Relaxed structures from a DFT study of As on O's site in GeO2 (P3121)

They can include metastable forms and reference structures, such as a clean host or a free molecule. Learned potentials proposed many of the starting structures, and made any amorphous part.

A periodic cell (AsGe24O47, charge -1), relaxed in r2SCAN:
72
Lattice="-4.9875 -8.6387 0 -9.9751 0 0 0 0 -11.3487" pbc="T T T"
Ge -8.448 -6.247 -11.084
O -9.355 -4.695 -10.882
O -4.19 -4.592 -10.948
O -1.728 -0.35 -10.865
O -6.761 -0.212 -10.944
O -8.964 -7.61 -10.008
O -13.786 -7.218 -9.974
O -11.367 -2.95 -10.003
O -6.098 -2.724 -9.948
Ge -5.28 -4.274 -9.56
Ge -12.727 -8.546 -9.5
Ge -10.341 -4.274 -9.486
Ge -2.771 -0.131 -9.438
O -11.309 -5.646 -8.961
O -3.767 -1.504 -9.002
O -8.764 -1.263 -9.025
As -7.165 -5.386 -8.943
O -11.714 -8.249 -8.079
O -4.225 -4.072 -8.115
O -6.733 -8.547 -8
O -9.477 -3.788 -8.021
Ge -11.08 -6.688 -7.557
Ge -3.634 -2.517 -7.57
Ge -8.654 -2.294 -7.597
Ge -6.169 -6.907 -7.527
O -4.452 -7.088 -7.064
O -9.403 -6.903 -7.062
O -7.002 -2.59 -7.066
O -1.989 -2.777 -7.002
O -11.938 -6.027 -6.165
O -4.472 -1.741 -6.215
O -9.463 -1.615 -6.184
O -6.849 -6.4 -5.927
Ge -3.651 -6.282 -5.716
Ge -1.14 -1.97 -5.689
Ge -6.135 -1.921 -5.68
Ge -8.565 -6.329 -5.602
O -9.122 -4.715 -5.165
O -4.294 -4.704 -5.249
O -1.802 -0.425 -5.199
O -6.699 -0.333 -5.174
O -11.189 -3 -4.256
O -6.308 -2.997 -4.285
O -8.883 -7.389 -4.219
O -13.71 -7.243 -4.233
Ge -10.129 -4.311 -3.765
Ge -5.266 -4.34 -3.817
Ge -2.777 -0.04 -3.787
Ge -12.632 -8.543 -3.736
O -3.781 -1.418 -3.366
O -6.303 -5.662 -3.309
O -8.702 -1.231 -3.261
O -11.138 -5.642 -3.236
O -6.711 -8.316 -2.416
O -11.57 -8.217 -2.367
O -4.238 -3.986 -2.418
O -9.102 -3.894 -2.397
Ge -6.099 -6.737 -1.918
Ge -3.592 -2.422 -1.93
Ge -8.523 -2.321 -1.888
Ge -10.923 -6.663 -1.798
O -1.909 -2.633 -1.457
O -4.405 -6.959 -1.446
O -6.852 -2.529 -1.389
O -9.277 -6.847 -1.255
O -4.354 -1.567 -0.589
O -11.899 -5.957 -0.503
O -6.844 -6.021 -0.506
O -9.405 -1.68 -0.497
Ge -3.608 -6.19 -0.064
Ge -1.117 -1.907 -0.054
Ge -6.014 -1.747 -0.037

A periodic cell (AsGe24O47, charge +1), relaxed in r2SCAN:
72
Lattice="-4.9875 -8.6387 0 -9.9751 0 0 0 0 -11.3487" pbc="T T T"
Ge -8.69 -6.368 -11.333
Ge -3.77 -6.149 -11.241
O -1.798 -0.451 -11.086
O -6.782 -0.222 -10.984
O -9.21 -4.781 -10.761
O -4.546 -4.686 -10.702
O -8.761 -7.484 -9.959
O -11.268 -2.978 -9.984
O -6.231 -2.626 -9.881
O -13.866 -7.311 -9.782
Ge -2.676 -0.185 -9.579
Ge -7.636 -0.018 -9.466
Ge -10.269 -4.305 -9.433
Ge -5.445 -4.086 -9.242
O -11.305 -5.614 -8.891
O -3.741 -1.396 -8.92
O -8.757 -1.261 -8.949
Ge -5.347 -7.173 -8.375
O -1.358 -0.007 -8.389
As -7.183 -5.546 -8.347
O -11.596 -8.278 -8.098
O -9.174 -3.888 -8.077
O -4.17 -3.958 -8.011
Ge -11.068 -6.701 -7.512
Ge -3.514 -2.415 -7.497
Ge -8.573 -2.306 -7.535
O -9.38 -6.875 -7.062
O -6.887 -2.571 -7.094
O -4.295 -7.323 -6.98
O -1.845 -2.691 -7.026
O -7.039 -5.554 -6.532
O -11.917 -6.061 -6.111
O -9.361 -1.679 -6.104
O -4.373 -1.696 -6.129
Ge -13.6 -6.349 -5.664
Ge -8.558 -6.084 -5.706
Ge -6.053 -1.924 -5.661
Ge -11.039 -1.932 -5.633
O -1.735 -0.344 -5.274
O -4.305 -4.784 -5.236
O -9.346 -4.616 -5.163
O -6.699 -0.363 -5.16
O -8.604 -7.158 -4.317
O -6.281 -3.018 -4.296
O -13.794 -7.339 -4.217
O -11.284 -2.923 -4.193
Ge -7.702 -8.603 -3.861
Ge -5.234 -4.342 -3.795
Ge -7.752 -0.035 -3.776
Ge -10.299 -4.303 -3.701
O -3.788 -1.27 -3.359
O -6.29 -5.648 -3.267
O -8.76 -1.401 -3.314
O -11.384 -5.593 -3.193
O -6.71 -8.294 -2.432
O -4.22 -3.928 -2.412
O -11.805 -8.263 -2.336
O -9.202 -4.008 -2.345
Ge -3.574 -2.346 -1.972
Ge -6.15 -6.727 -1.875
Ge -8.531 -2.44 -1.909
Ge -11.263 -6.678 -1.804
O -1.923 -2.73 -1.476
O -9.581 -6.967 -1.364
O -6.852 -2.623 -1.412
O -4.503 -6.946 -1.275
O -4.372 -1.62 -0.561
O -9.357 -1.776 -0.493
O -7.008 -6.118 -0.449
O -12.057 -5.99 -0.359
Ge -11.053 -2.009 -0.109
Ge -6.048 -1.796 -0.075

A periodic cell (AsGe24O47, charge +3), relaxed in r2SCAN:
72
Lattice="-4.9875 -8.6387 0 -9.9751 0 0 0 0 -11.3487" pbc="T T T"
Ge -8.594 -6.29 -11.328
O -4.325 -4.77 -11.009
O -6.582 -0.36 -10.882
O -1.66 -0.377 -10.891
O -9.162 -4.711 -10.836
Ge -5.891 -4.815 -10.166
O -6.403 -3.115 -10.242
O -13.744 -7.344 -10.037
O -8.6 -7.271 -9.863
O -11.179 -2.961 -9.916
Ge -7.726 -0.052 -9.579
Ge -10.212 -4.353 -9.458
Ge -2.709 -0.1 -9.516
O -8.746 -1.409 -9.098
O -3.808 -1.403 -9.064
O -11.293 -5.668 -9.027
O -11.879 -8.307 -8.062
O -9.142 -4.017 -8.062
O -6.702 -8.593 -8.038
O -4.358 -3.882 -8.003
Ge -8.597 -2.394 -7.666
Ge -11.25 -6.731 -7.626
Ge -3.603 -2.314 -7.582
As -5.868 -4.551 -7.515
O -6.874 -2.634 -7.104
O -9.622 -7.014 -7.031
O -1.984 -2.708 -7.026
O -4.742 -6.887 -6.947
Ge -6.299 -7.679 -6.639
O -12.088 -5.924 -6.282
O -9.426 -1.639 -6.289
O -4.425 -1.548 -6.217
O -7.187 -6.285 -6.07
Ge -11.037 -2.025 -5.702
Ge -6.083 -1.755 -5.684
Ge -8.906 -6.289 -5.613
Ge -3.694 -6.22 -5.63
O -4.507 -4.671 -5.298
O -1.639 -0.283 -5.278
O -6.837 -0.239 -5.267
O -9.326 -4.648 -5.19
O -6.304 -2.844 -4.321
O -8.971 -7.401 -4.239
O -13.858 -7.27 -4.244
O -11.242 -2.883 -4.205
Ge -12.758 -8.582 -3.773
Ge -5.298 -4.172 -3.758
Ge -7.749 -8.541 -3.736
Ge -10.228 -4.253 -3.707
O -3.584 -1.386 -3.381
O -11.235 -5.633 -3.305
O -8.8 -1.296 -3.345
O -6.341 -5.479 -3.201
O -4.1 -3.933 -2.502
O -11.676 -8.254 -2.426
O -6.685 -8.137 -2.416
O -9.147 -3.932 -2.37
Ge -11.012 -6.708 -1.917
Ge -5.999 -6.598 -1.887
Ge -3.452 -2.398 -1.919
Ge -8.517 -2.34 -1.94
O -6.802 -2.528 -1.602
O -4.344 -6.959 -1.478
O -9.322 -6.967 -1.424
O -1.795 -2.658 -1.405
O -4.324 -1.672 -0.57
O -11.8 -6.012 -0.498
O -9.288 -1.677 -0.496
O -6.839 -5.961 -0.374
Ge -13.479 -6.277 -0.067
Ge -6.016 -1.917 -0.136
Ge -10.955 -1.948 -0.001

A periodic cell (AsGe24O47, atomic moments summing to 0.6 μB), relaxed in r2SCAN:
72
Lattice="-4.9875 -8.6387 0 -9.9751 0 0 0 0 -11.3487" pbc="T T T"
Ge -8.677 -6.321 -11.336
O -6.772 -0.191 -10.956
O -9.322 -4.736 -10.879
O -4.183 -4.559 -10.945
O -1.705 -0.34 -10.881
O -8.853 -7.455 -9.979
O -11.324 -2.952 -9.979
O -13.769 -7.18 -9.926
O -6.084 -2.671 -9.936
Ge -12.712 -8.528 -9.491
Ge -10.3 -4.279 -9.472
Ge -5.189 -4.161 -9.528
Ge -2.716 -0.066 -9.454
O -11.282 -5.636 -8.951
O -3.744 -1.399 -8.985
O -8.753 -1.237 -9.009
As -7.054 -5.359 -8.931
O -11.672 -8.248 -8.088
O -4.138 -3.983 -8.099
O -9.312 -3.823 -8.078
O -6.685 -8.461 -8.021
Ge -3.552 -2.422 -7.561
Ge -8.605 -2.279 -7.594
Ge -11.055 -6.689 -7.549
Ge -6.1 -6.871 -7.443
O -9.364 -6.875 -7.084
O -6.95 -2.636 -7.096
O -4.395 -7.081 -7.024
O -1.896 -2.685 -7.033
O -4.422 -1.721 -6.191
O -9.401 -1.629 -6.163
O -11.896 -6.034 -6.143
O -6.848 -6.314 -5.903
Ge -13.571 -6.295 -5.66
Ge -6.091 -1.962 -5.7
Ge -11.06 -1.937 -5.658
Ge -8.576 -6.316 -5.595
O -9.161 -4.714 -5.157
O -4.274 -4.737 -5.192
O -6.728 -0.393 -5.212
O -1.746 -0.386 -5.174
O -11.211 -2.991 -4.252
O -6.291 -3.017 -4.296
O -8.893 -7.403 -4.241
O -13.742 -7.316 -4.23
Ge -5.265 -4.352 -3.779
Ge -10.188 -4.333 -3.769
Ge -7.731 -0.04 -3.802
Ge -2.774 -0.035 -3.784
O -3.768 -1.42 -3.373
O -11.258 -5.655 -3.32
O -8.769 -1.37 -3.307
O -6.346 -5.624 -3.222
O -11.71 -8.305 -2.401
O -6.76 -8.292 -2.377
O -9.181 -3.983 -2.359
O -4.238 -3.982 -2.387
Ge -11.111 -6.722 -1.924
Ge -6.143 -6.727 -1.86
Ge -8.561 -2.405 -1.889
Ge -3.6 -2.409 -1.925
O -9.444 -6.975 -1.424
O -4.467 -6.937 -1.371
O -6.884 -2.578 -1.383
O -1.926 -2.638 -1.43
O -4.388 -1.544 -0.603
O -11.921 -5.982 -0.541
O -9.4 -1.716 -0.496
O -6.984 -6.077 -0.442
Ge -6.051 -1.737 -0.064
Ge -3.614 -6.171 -0.025
Ge -1.111 -1.915 -0.045

A periodic cell (AsGe24O47, charge +2, atomic moments summing to 0.8 μB), relaxed in r2SCAN:
72
Lattice="-4.9875 -8.6387 0 -9.9751 0 0 0 0 -11.3487" pbc="T T T"
Ge -8.603 -6.278 -11.325
O -4.311 -4.784 -11.065
O -9.19 -4.689 -10.877
O -1.773 -0.371 -10.921
O -6.614 -0.393 -10.778
Ge -5.848 -4.882 -10.183
O -6.462 -3.212 -10.218
O -13.795 -7.354 -10.098
O -11.221 -2.951 -9.937
O -8.613 -7.226 -9.85
Ge -10.212 -4.31 -9.478
Ge -7.78 -0.014 -9.513
Ge -2.679 -0.027 -9.447
O -11.248 -5.663 -9.042
O -8.809 -1.36 -9.037
O -3.82 -1.271 -8.941
O -6.497 -8.366 -8.172
O -9.172 -3.98 -8.073
O -4.228 -3.931 -8.072
O -11.984 -8.18 -7.996
Ge -11.153 -6.683 -7.614
As -5.668 -4.8 -7.577
Ge -8.619 -2.371 -7.613
Ge -3.64 -2.335 -7.561
O -9.528 -7.049 -7.066
O -4.63 -6.376 -7.14
O -1.978 -2.664 -7.083
O -6.927 -2.495 -7.105
Ge -5.954 -7.774 -6.608
O -11.903 -5.838 -6.229
O -9.477 -1.683 -6.215
O -7.008 -6.394 -6.12
O -4.446 -1.651 -6.146
Ge -8.713 -6.369 -5.664
Ge -3.555 -6.036 -5.664
Ge -11.108 -2.072 -5.668
Ge -6.133 -1.797 -5.671
O -9.174 -4.732 -5.213
O -4.352 -4.537 -5.195
O -1.818 -0.453 -5.198
O -6.768 -0.232 -5.217
O -13.853 -7.256 -4.437
O -6.383 -2.893 -4.305
O -8.92 -7.404 -4.244
O -11.267 -3.062 -4.249
Ge -12.787 -8.549 -3.817
Ge -10.147 -4.347 -3.783
Ge -5.33 -4.176 -3.736
Ge -2.817 -0.007 -3.723
O -8.857 -1.238 -3.356
O -11.19 -5.689 -3.336
O -6.352 -5.536 -3.255
O -3.756 -1.397 -3.264
O -11.771 -8.238 -2.408
O -6.739 -8.191 -2.4
O -4.229 -3.956 -2.389
O -9.148 -3.915 -2.408
Ge -8.578 -2.304 -1.963
Ge -11.005 -6.733 -1.931
Ge -6.048 -6.646 -1.924
Ge -3.558 -2.425 -1.831
O -6.873 -2.478 -1.566
O -4.371 -6.971 -1.546
O -9.327 -6.99 -1.411
O -1.874 -2.658 -1.399
O -11.812 -6.028 -0.526
O -9.366 -1.661 -0.519
O -4.398 -1.732 -0.45
O -6.845 -5.967 -0.396
Ge -13.495 -6.303 -0.133
Ge -6.101 -1.955 -0.061
Ge -11.033 -1.922 -0.013

A periodic cell (AsGe24O47, charge +4, atomic moments summing to 0.9 μB), relaxed in r2SCAN:
72
Lattice="-4.9875 -8.6387 0 -9.9751 0 0 0 0 -11.3487" pbc="T T T"
Ge -3.528 -5.953 -11.291
O -1.747 -0.36 -11.014
O -6.728 -0.149 -10.959
O -3.89 -4.261 -10.911
O -9.115 -4.716 -10.816
O -11.186 -2.842 -10.014
O -6.174 -2.79 -10.003
O -8.718 -7.349 -9.937
O -13.731 -7.025 -9.902
Ge -2.896 -0.326 -9.715
Ge -12.722 -8.424 -9.553
Ge -10.237 -4.226 -9.553
Ge -4.509 -3.239 -9.621
O -8.796 -1.118 -9.081
O -11.298 -5.526 -9.029
O -3.703 -1.712 -9.037
O -7.049 -8.059 -8.275
As -7.715 -6.339 -8.292
O -11.642 -8.19 -8.142
O -4.458 -4.133 -8.076
O -9.247 -3.839 -8.126
Ge -11.109 -6.6 -7.67
Ge -8.653 -2.231 -7.735
O -9.306 -6.684 -7.215
O -4.355 -7.011 -7.011
O -7.09 -2.518 -7.027
O -2.103 -3.041 -6.803
Ge -5.81 -8.034 -6.682
Ge -3.833 -3.288 -6.688
O -9.771 -1.469 -6.508
O -6.993 -6.353 -6.444
O -11.799 -5.966 -6.172
O -4.549 -1.819 -6.074
Ge -13.452 -6.286 -5.661
Ge -11.139 -2.167 -5.601
Ge -6.267 -1.836 -5.635
Ge -8.55 -6.241 -5.541
O -4.176 -4.591 -5.32
O -1.828 -0.523 -5.189
O -6.802 -0.233 -5.185
O -9.167 -4.676 -5.132
O -8.796 -7.398 -4.282
O -6.423 -3.019 -4.322
O -13.781 -7.195 -4.2
O -11.148 -3.018 -4.097
Ge -5.282 -4.226 -3.792
Ge -12.77 -8.587 -3.73
Ge -10.161 -4.414 -3.658
Ge -2.734 -0.028 -3.675
O -6.201 -5.677 -3.43
O -8.774 -1.377 -3.442
O -11.206 -5.768 -3.307
O -3.783 -1.339 -3.233
O -6.548 -8.233 -2.453
O -4.216 -3.942 -2.442
O -11.803 -8.309 -2.299
O -9.105 -4.026 -2.313
Ge -8.525 -2.388 -2.002
Ge -6.003 -6.63 -1.917
Ge -11.13 -6.755 -1.829
Ge -3.595 -2.407 -1.829
O -1.901 -2.663 -1.455
O -6.838 -2.528 -1.52
O -9.439 -7.078 -1.397
O -4.35 -6.672 -1.344
O -9.318 -1.639 -0.609
O -6.923 -6.026 -0.534
O -11.813 -5.895 -0.461
O -4.41 -1.651 -0.439
Ge -8.6 -6.262 -0.104
Ge -10.98 -1.9 -0.15
Ge -6.175 -1.746 -0.097

A periodic cell (AsGe24O47, charge +5), relaxed in r2SCAN:
72
Lattice="-4.9875 -8.6387 0 -9.9751 0 0 0 0 -11.3487" pbc="T T T"
Ge -3.647 -6.282 -11.294
Ge -8.579 -6.142 -11.301
Ge -1.169 -1.963 -11.278
Ge -6.202 -1.514 -11.341
O -4.518 -4.768 -10.941
O -9.214 -4.579 -10.853
O -1.722 -0.339 -10.886
O -6.853 -0.064 -10.733
O -6.276 -3.062 -10.275
O -13.913 -7.146 -9.788
O -8.203 -6.937 -9.785
O -11.314 -2.981 -9.846
Ge -7.541 -8.527 -9.4
Ge -10.271 -4.337 -9.431
Ge -12.907 -8.482 -9.293
O -11.228 -5.737 -8.984
O -8.797 -1.345 -9.041
O -3.755 -1.119 -8.961
As -6.067 -3.99 -8.513
O -9.155 -3.979 -8.082
O -4.457 -3.678 -8.073
O -6.418 -8.505 -8.028
O -11.856 -8.276 -7.909
Ge -8.683 -2.36 -7.62
Ge -3.542 -2.205 -7.596
Ge -11.104 -6.727 -7.522
O -6.86 -2.6 -7.278
O -9.427 -7.028 -7.086
O -1.949 -2.701 -7.036
Ge -6.084 -7.62 -6.575
O -4.416 -7.136 -6.645
O -9.403 -1.698 -6.165
O -4.391 -1.576 -6.174
O -6.984 -6.183 -6.136
O -11.845 -5.982 -6.099
Ge -8.702 -6.288 -5.671
Ge -6.043 -1.892 -5.707
Ge -11.047 -2.088 -5.64
Ge -13.409 -6.318 -5.397
O -1.651 -0.343 -5.258
O -9.263 -4.704 -5.176
O -6.75 -0.405 -5.142
O -3.979 -4.689 -4.917
O -6.332 -3.116 -4.468
O -8.866 -7.386 -4.277
O -11.213 -2.983 -4.151
O -13.631 -7.348 -3.978
Ge -5.288 -4.359 -3.82
Ge -2.826 -0.047 -3.819
Ge -10.25 -4.426 -3.734
Ge -7.632 -0.109 -3.629
O -6.214 -5.79 -3.395
O -3.739 -1.498 -3.398
O -8.658 -1.487 -3.266
O -11.249 -5.785 -3.241
O -6.819 -8.364 -2.389
O -9.207 -4.115 -2.325
O -11.596 -8.426 -2.204
O -4.762 -3.802 -2.093
Ge -6.02 -6.864 -2.015
Ge -8.72 -2.509 -1.855
Ge -11.078 -6.772 -1.779
Ge -3.668 -2.296 -1.827
O -4.465 -7.107 -1.298
O -2.072 -2.713 -1.281
O -9.406 -7.031 -1.207
O -6.967 -2.695 -1.217
O -6.915 -5.693 -0.77
O -11.97 -5.992 -0.465
Ge -5.911 -4.156 -0.474
O -9.48 -1.746 -0.486
O -4.535 -1.491 -0.511

A periodic cell (AsGe24O47, charge +3), relaxed in r2SCAN:
72
Lattice="-4.9875 -8.6387 0 -9.9751 0 0 0 0 -11.3487" pbc="T T T"
Ge -1.148 -1.981 -11.299
Ge -6 -1.523 -11.257
Ge -8.661 -6.422 -11.239
Ge -3.687 -6.284 -11.244
O -9.024 -4.755 -10.768
O -4.638 -4.81 -10.833
O -1.834 -0.437 -10.828
O -6.634 -0.038 -10.646
O -6.208 -2.992 -10.206
O -11.211 -3.062 -9.918
O -13.857 -7.228 -9.775
O -8.749 -7.329 -9.74
Ge -10.146 -4.372 -9.431
Ge -2.745 -0.074 -9.372
Ge -12.792 -8.541 -9.299
As -5.563 -4.432 -9.227
O -11.175 -5.73 -8.991
O -8.678 -1.4 -9.033
O -3.857 -1.349 -8.895
O -4.216 -3.973 -8.229
O -6.536 -8.435 -8.101
O -9.175 -3.987 -8.001
O -11.855 -8.236 -7.847
Ge -8.541 -2.401 -7.586
Ge -11.089 -6.69 -7.516
Ge -3.625 -2.448 -7.539
O -1.95 -2.73 -7.062
O -6.866 -2.616 -7.08
O -9.45 -6.98 -6.948
O -4.504 -7.117 -6.793
Ge -6.177 -7.587 -6.641
O -11.929 -5.877 -6.184
O -9.414 -1.636 -6.24
O -4.408 -1.801 -6.101
O -6.99 -6.167 -6.022
Ge -11.032 -2.05 -5.721
Ge -13.526 -6.227 -5.576
Ge -8.708 -6.215 -5.556
Ge -6.1 -1.954 -5.619
O -1.703 -0.321 -5.36
O -4.22 -4.664 -5.094
O -9.229 -4.62 -5.069
O -6.641 -0.361 -5.098
O -6.376 -3.065 -4.258
O -8.822 -7.337 -4.18
O -11.198 -2.856 -4.179
O -13.676 -7.212 -4.127
Ge -2.796 -0.056 -3.858
Ge -5.299 -4.354 -3.752
Ge -12.655 -8.588 -3.726
Ge -10.186 -4.213 -3.63
O -3.733 -1.467 -3.419
O -8.788 -1.248 -3.329
O -11.257 -5.527 -3.181
O -6.28 -5.686 -3.09
O -6.639 -8.5 -2.532
O -11.735 -8.206 -2.274
O -9.118 -3.821 -2.272
O -4.531 -3.823 -2.192
Ge -6.05 -6.994 -1.886
Ge -3.603 -2.315 -1.869
Ge -8.643 -2.169 -1.851
Ge -11.183 -6.611 -1.787
O -4.402 -7.077 -1.315
O -9.529 -6.972 -1.295
O -1.981 -2.712 -1.345
O -6.93 -2.2 -1.301
Ge -6.338 -4.246 -0.774
O -9.492 -1.553 -0.456
O -4.365 -1.436 -0.527
O -6.953 -6.436 -0.435
O -12.039 -5.867 -0.423

A periodic cell (AsGe24O47, charge +4, atomic moments summing to 0.9 μB), relaxed in r2SCAN:
72
Lattice="-4.9875 -8.6387 0 -9.9751 0 0 0 0 -11.3487" pbc="T T T"
Ge -8.642 -6.262 -11.289
Ge -3.673 -6.301 -11.26
Ge -1.172 -1.956 -11.285
O -1.765 -0.35 -10.869
O -4.578 -4.833 -10.829
O -9.186 -4.651 -10.848
O -6.738 -0.039 -10.711
O -6.255 -2.987 -10.21
O -11.291 -2.993 -9.862
O -13.887 -7.21 -9.773
O -8.449 -7.078 -9.747
Ge -10.251 -4.351 -9.45
Ge -7.614 -8.581 -9.391
Ge -12.832 -8.517 -9.306
O -11.225 -5.734 -8.982
O -8.747 -1.364 -9.042
O -3.776 -1.202 -8.935
As -6 -3.978 -8.611
O -9.166 -3.992 -8.077
O -4.411 -3.747 -8.051
O -6.472 -8.491 -8.038
O -11.817 -8.284 -7.896
Ge -8.644 -2.385 -7.627
Ge -3.554 -2.259 -7.554
Ge -11.087 -6.723 -7.524
O -6.854 -2.629 -7.253
O -9.424 -7.016 -7.035
O -1.937 -2.702 -7.029
O -4.431 -7.152 -6.703
Ge -6.107 -7.606 -6.6
O -9.373 -1.704 -6.181
O -6.977 -6.167 -6.117
O -11.866 -5.956 -6.135
O -4.4 -1.611 -6.145
Ge -11.013 -2.071 -5.657
Ge -6.059 -1.934 -5.691
Ge -8.69 -6.257 -5.634
Ge -13.448 -6.277 -5.473
O -1.639 -0.327 -5.299
O -6.758 -0.426 -5.155
O -9.252 -4.674 -5.147
O -4.077 -4.673 -5.026
O -6.353 -3.12 -4.42
O -8.825 -7.355 -4.243
O -11.204 -2.943 -4.161
O -13.636 -7.28 -4.037
Ge -5.276 -4.359 -3.794
Ge -2.798 -0.045 -3.838
Ge -10.211 -4.35 -3.691
Ge -7.674 -0.061 -3.679
O -3.72 -1.482 -3.429
O -6.214 -5.774 -3.312
O -8.78 -1.369 -3.288
O -11.247 -5.688 -3.225
O -6.745 -8.431 -2.437
O -11.659 -8.358 -2.257
O -9.157 -3.998 -2.313
O -4.598 -3.818 -2.182
Ge -6.035 -6.91 -1.97
Ge -8.692 -2.369 -1.851
Ge -3.633 -2.306 -1.865
Ge -11.146 -6.724 -1.793
O -4.445 -7.111 -1.3
O -2.03 -2.701 -1.307
O -6.968 -2.45 -1.286
O -9.493 -7.054 -1.237
O -6.956 -6.019 -0.627
O -12.015 -5.952 -0.458
Ge -5.964 -4.261 -0.457
O -9.488 -1.686 -0.457
O -4.459 -1.473 -0.534
Ge -6.122 -1.504 -0.002

A periodic cell (AsGe54O107, charge -1), relaxed in r2SCAN:
162
Lattice="7.4813 -4.3193 -11.3487 0 8.6387 -11.3487 7.4813 4.3193 11.3487" pbc="T T T"
O 7.991 5.891 -18.42
O 8.011 2.615 -17.53
Ge 6.35 2.344 -17.011
O 5.697 3.891 -16.511
O 6.175 1.323 -15.58
O 8.679 5.69 -15.61
Ge 9.721 4.349 -15.165
Ge 7.221 -0.011 -15.121
Ge 4.707 4.311 -15.115
O 8.712 2.975 -14.732
O 11.182 7.285 -14.661
O 6.196 7.395 -14.589
O 5.75 4.727 -13.752
O 8.25 0.385 -13.738
O 10.723 4.677 -13.747
Ge 8.892 1.963 -13.296
Ge 11.36 6.241 -13.247
Ge 6.366 6.291 -13.23
O 5.591 1.76 -12.724
O 3.055 6.019 -12.738
O 8.031 6.02 -12.732
O 8.101 2.797 -11.958
O 10.542 6.942 -11.855
O 5.534 6.992 -11.836
Ge 8.857 -1.867 -11.388
Ge 6.452 2.557 -11.396
Ge 3.863 6.747 -11.345
Ge 8.876 6.707 -11.341
O 8.295 -0.269 -10.927
O 10.766 3.975 -10.865
O 5.723 4.1 -10.938
O 3.202 8.31 -10.883
O 8.221 8.266 -10.866
O 13.211 8.249 -10.83
O 8.655 -2.925 -9.976
O 11.18 1.343 -9.969
O 13.667 5.641 -9.952
O 6.403 1.608 -9.939
O 8.693 5.639 -9.946
O 3.682 5.705 -9.93
Ge 7.206 0.056 -9.535
Ge 9.741 4.306 -9.46
Ge 4.74 4.366 -9.491
Ge 2.191 8.686 -9.481
Ge 7.236 8.654 -9.457
Ge 12.153 8.502 -9.424
O 3.711 3.019 -9.02
O 8.706 2.967 -9.005
O 11.159 7.107 -8.995
O 1.164 7.342 -8.985
O 6.199 7.319 -8.967
As 5.295 -1.058 -8.94
O 8.293 0.334 -8.136
O 5.745 4.699 -8.075
O 3.223 9.017 -8.087
O 10.706 4.584 -8.007
O 13.151 8.73 -7.969
O 8.241 9.009 -8.046
Ge 8.867 1.897 -7.608
Ge 3.83 1.998 -7.583
Ge 1.367 6.276 -7.588
Ge 6.382 6.259 -7.568
Ge 6.268 -2.588 -7.517
Ge 11.365 6.146 -7.532
O 5.485 1.706 -7.061
O 10.529 1.669 -7.063
O 3.041 6.049 -7.094
O 8.046 6.003 -7.063
O 13.025 5.875 -7.023
O 10.468 -1.682 -6.204
O 8.029 2.612 -6.218
O 12.999 2.628 -6.166
O 3.027 2.737 -6.191
O 10.548 6.906 -6.158
O 5.546 6.96 -6.179
O 5.61 -2.082 -5.909
Ge 8.79 -1.946 -5.719
Ge 1.373 2.411 -5.689
Ge 6.367 2.393 -5.694
Ge 11.331 2.382 -5.667
Ge 3.87 6.73 -5.695
Ge 8.875 6.686 -5.661
Ge 3.891 -1.999 -5.603
O 3.312 -0.392 -5.166
O 8.19 -0.369 -5.215
O 0.724 3.97 -5.197
O 5.753 3.973 -5.206
O 10.722 3.957 -5.175
O 3.255 8.309 -5.218
O 8.243 8.261 -5.192
O 1.245 1.344 -4.288
O 6.217 1.368 -4.264
O 8.686 5.638 -4.252
O 3.693 5.666 -4.295
O 6.181 9.975 -4.283
O 11.165 1.333 -4.25
O 11.055 9.902 -4.219
Ge 2.274 0.01 -3.792
Ge 7.272 0.049 -3.76
Ge 12.207 -0.007 -3.789
Ge 4.732 4.328 -3.812
Ge 7.23 8.649 -3.799
Ge 9.747 4.322 -3.746
O 13.687 2.948 -3.332
O 3.698 2.995 -3.314
O 6.176 7.324 -3.317
O 8.693 11.652 -3.298
O 8.744 2.978 -3.232
O 11.158 7.307 -3.244
O 13.264 0.319 -2.414
O 3.279 0.37 -2.386
O 8.327 0.388 -2.383
O 5.735 4.693 -2.404
O 10.793 4.684 -2.372
O 8.237 9.017 -2.396
Ge 3.891 1.946 -1.902
Ge 13.853 1.904 -1.913
Ge 6.37 6.258 -1.922
Ge 11.39 6.25 -1.854
Ge 8.872 10.582 -1.903
Ge 8.987 1.934 -1.812
O 8.052 6.039 -1.457
O 0.58 1.706 -1.433
O 5.563 1.699 -1.415
O 3.075 6.029 -1.43
O 5.549 10.315 -1.404
O 10.634 1.742 -1.271
O 3.066 2.642 -0.51
O 8.058 2.622 -0.47
O 13.06 2.631 -0.535
O 5.565 6.946 -0.509
O 10.537 6.917 -0.457
O 8.04 11.266 -0.504
Ge 6.385 2.383 -0.011
Ge 3.888 6.72 -0.022
Ge 8.843 6.715 -0.031
Ge 6.371 11.021 -0.006
Ge 11.466 2.363 0.232
O 10.575 3.913 0.482
O 5.741 3.951 0.47
O 8.225 8.287 0.461
O 10.964 1.032 1.347
O 6.183 1.334 1.397
O 8.552 5.665 1.356
Ge 4.727 4.321 1.867
Ge 9.599 4.353 1.883
Ge 7.228 8.634 1.88
O 3.688 2.989 2.351
O 8.612 2.992 2.407
O 6.175 7.318 2.381
O 5.724 4.688 3.278
O 8.262 9.012 3.261
O 10.443 4.844 3.357
Ge 3.842 1.946 3.768
Ge 8.868 1.94 3.798
Ge 6.339 6.257 3.784
O 5.514 1.697 4.269
O 10.546 1.731 4.287
O 8 6.009 4.296
O 8.034 2.612 5.204
Ge 6.35 2.39 5.659
O 5.707 3.957 6.132
